Relaxed structures: Co2NiCu

The amount of Pt in Co2NiCu was varied, by putting it in place of one Cu atom in cells of 32 and 16 atoms. In each cell the atoms and the lattice relaxed.

Co2NiCu (Pmm2), spin-polarized, relaxed in PBEsol (Quantum ESPRESSO):
{"group": "Pmm2", "cell": {"a": 2.462, "b": 4.059, "c": 4.253}, "sites": [["Co", "1a", 0, 0, 0.6691], ["Co", "1c", 0.5, 0, 0.1646], ["Cu", "1b", 0, 0.5, 0.3336], ["Ni", "1d", 0.5, 0.5, 0.8328]]}

Co2NiCu (Pmm2), spin-polarized, relaxed in r2SCAN (VASP):
{"group": "Pmm2", "cell": {"a": 2.472, "b": 4.12, "c": 4.277}, "sites": [["Co", "1a", 0, 0, 0.6698], ["Co", "1c", 0.5, 0, 0.1637], ["Cu", "1b", 0, 0.5, 0.3333], ["Ni", "1d", 0.5, 0.5, 0.8332]]}

Pt substituting for Cu in Co2NiCu (Pmm2), 12.5% Pt, spin-polarized, relaxed in PBEsol (Quantum ESPRESSO):
{"group": "Imm2", "cell": {"a": 8.138, "b": 9.891, "c": 8.56}, "sites": [["Co", "4c", 0.2487, 0.5, 0.0887], ["Co", "4c", 0.2497, 0.5, 0.5838], ["Co", "8e", 0.248, 0.3717, 0.8298], ["Co", "8e", 0.2499, 0.1249, 0.8331], ["Co", "8e", 0.2499, 0.2497, 0.5841], ["Cu", "2a", 0, 0, 0.9175], ["Cu", "2b", 0, 0.5, 0.4163], ["Cu", "2b", 0, 0.5, 0.9168], ["Cu", "4d", 0, 0.2507, 0.9171], ["Cu", "4d", 0, 0.2545, 0.4167], ["Ni", "4d", 0, 0.127, 0.6709], ["Ni", "4d", 0, 0.1274, 0.1628], ["Ni", "4d", 0, 0.3754, 0.1662], ["Ni", "4d", 0, 0.3758, 0.6658], ["Pt", "2a", 0, 0, 0.4171]]}

Pt substituting for Cu in Co2NiCu (Pmm2), 25% Pt, spin-polarized, relaxed in PBEsol (Quantum ESPRESSO):
{"group": "Fmm2", "cell": {"a": 8.166, "b": 9.928, "c": 8.611}, "sites": [["Co", "8b", 0.25, 0.25, 0.0836], ["Co", "8d", 0.2482, 0, 0.5877], ["Co", "16e", 0.2487, 0.128, 0.3304], ["Cu", "4a", 0, 0, 0.4173], ["Cu", "8c", 0, 0.2463, 0.4171], ["Ni", "8c", 0, 0.126, 0.1696], ["Ni", "8c", 0, 0.1272, 0.6639], ["Pt", "4a", 0, 0, 0.9174]]}

Pt substituting for Cu in Co2NiCu (Pmm2), 25% Pt, spin-polarized, relaxed in r2SCAN (VASP):
{"group": "Fmm2", "cell": {"a": 8.287, "b": 9.983, "c": 8.653}, "sites": [["Co", "8b", 0.25, 0.25, 0.0843], ["Co", "8d", 0.2482, 0, 0.5875], ["Co", "16e", 0.2479, 0.1274, 0.3301], ["Cu", "4a", 0, 0, 0.4175], ["Cu", "8c", 0, 0.246, 0.417], ["Ni", "8c", 0, 0.1258, 0.1701], ["Ni", "8c", 0, 0.1269, 0.6635], ["Pt", "4a", 0, 0, 0.9171]]}
